Relaxed structures: V2TaNbSe8

In V2TaNbSe8, every V atom was replaced by Al or Ti. Each began in the structure of V2TaNbSe8, and the atoms and the lattice relaxed within its symmetry.

Al2TaNbSe8 (C2/m), held on the lattice of V2TaNbSe8, relaxed in LDA (VASP):
{"group": "C2/m", "cell": {"a": 11.066, "b": 6.629, "c": 6.322, "beta": 90.41}, "sites": [["Al", "4e", 0.25, 0.25, 0], ["Nb", "2c", 0, 0, 0.5], ["Se", "4i", 0.1123, 0.5, 0.8542], ["Se", "4i", 0.1125, 0, 0.8564], ["Se", "8j", 0.1462, 0.25, 0.3546], ["Ta", "2d", 0, 0.5, 0.5]]}
